Relaxed structures: Hf2TiVO8

One point defect at a time was put into Hf2TiVO8: O vacancy (site 2 of 4); V-on-Hf antisite (site 2 of 2). The perfect cell has 24 atoms. Its lattice was held, and the atoms relaxed.

A neutral O vacancy (site 2 of 4) in Hf2TiVO8 (Cmm2), 24-atom cell, spin-polarized, relaxed in PBEsol (VASP):
23
Lattice="0 6.6167 0 -6.6353 0 0 3.3176 -3.3084 6.1085" pbc="T T T"
O -3.294 1.239 1.413
Hf -3.31 3.308 1.417
O -3.294 5.378 1.413
O -0.037 1.997 1.478
O -0.037 4.62 1.478
Hf 0.119 0 1.756
O -4.554 3.308 3.042
O -1.976 3.308 3.005
Hf -3.249 0 3.08
Hf 0.084 3.308 3.077
O -1.268 0 3.182
O 1.344 0 3.214
V -3.169 3.308 4.395
O 0.021 -2.016 4.71
O -3.337 -1.382 4.653
V 0.004 0 4.699
O -3.337 1.382 4.653
O 0.021 2.016 4.71
O -1.375 0 6.034
O 1.373 0 6.024
Ti -3.338 0 6.057
O -2.194 3.308 6.075
Ti -0.378 3.308 6.057

A neutral V-on-Hf antisite (site 2 of 2) in Hf2TiVO8 (Cmm2), 24-atom cell, spin-polarized, relaxed in PBEsol (VASP):
24
Lattice="0 6.6167 0 -6.6353 0 0 3.3176 -3.3084 6.1085" pbc="T T T"
Ti -3.318 0 0.053
O 0 2.047 1.43
O 0 4.57 1.43
Hf 0 0 1.531
Hf -3.318 3.308 1.514
O -3.318 1.231 1.553
O -3.318 5.386 1.553
V -3.318 0 3.147
Hf 0 3.308 3.095
O -1.319 0 3.165
O 1.319 0 3.165
O -4.585 3.308 3.15
O -2.051 3.308 3.15
O -3.318 -1.321 4.507
O -3.318 1.321 4.507
V 0 0 4.581
V -3.318 3.308 4.613
O 0 -1.962 4.677
O 0 1.962 4.677
Ti -3.318 0 6.014
O -1.324 0 6.004
O 1.324 0 6.004
O -2.018 3.308 6
O 2.018 3.308 6
